Crystal record: Ti2Bi5O12 (C2/m)

The starting structure is a calculated one from the Alexandria database (agm003368342).

Method
r2SCAN: meta-GGA DFT, gave the structure
HSE06: hybrid DFT, relaxed for itself
PBEsol: plane-wave DFT, relaxed for itself

Computing times, on virtual CPUs of a shared AMD EPYC server
Method | k-points | One run
r2SCAN | 6×6×5 | 2.6 min on 1 CPU
PBEsol | 6×6×5 | 93 s on 1 CPU
r2SCAN+rVV10 | 6×6×5 | 57 s on 2 CPUs
HSE06 | 6×6×5 | 62 s on 12 CPUs
One run is the wall time to compute the 19-atom cell from scratch, at fixed geometry with those k-points, plus any analysis of its bands, orbitals and charges, which differs between methods.

HSE06 tends to make a metal's bands too wide and its moments too large, so a GGA is often nearer to measurement. The density of states is a broadened average over interpolated bands, and can be 20% or more from the value at the Fermi level itself.

Structure
The crystal is monoclinic (C2/m). Its primitive cell in POSCAR format:
Ti2Bi5O12
1.0
6.3155 -3.0298 0.0045
6.3155 3.0298 0.0045
-2.1648 0 6.9678
O Ti Bi
12 2 5
Direct
0.0013 0.0013 0.3237
0.9987 0.9987 0.6763
0.4997 0.4997 0.681
0.5003 0.5003 0.319
0.899 0.3845 0.0695
0.101 0.6155 0.9305
0.6155 0.101 0.9305
0.3845 0.899 0.0695
0.8909 0.4282 0.584
0.1091 0.5718 0.416
0.5718 0.1091 0.416
0.4282 0.8909 0.584
0.7612 0.2388 0.5
0.2388 0.7612 0.5
0 0 0
0.3097 0.3097 0.1458
0.6903 0.6903 0.8542
0.3113 0.3113 0.6651
0.6887 0.6887 0.3349

Stability
At 0 K, r2SCAN finds it unstable, with imaginary vibration at the zone centre (down to 67i cm⁻¹), though PBEsol finds no imaginary vibration at the zone centre.

Properties
Property | r2SCAN | HSE06 | PBEsol
Formation energy (eV/atom) | −1.868 | −1.687 | −1.813
Volume per atom (Å³) | 14.04 | 13.93 | 13.93
Bulk modulus (GPa) | n/a | n/a | 140
Density of states within 0.4 eV of E_F (states/eV per atom) | 0.16 | 0.13 | 0.22

It has no band gap in r2SCAN, and the states at the Fermi level are mainly O p and Bi s. It has none in HSE06 either.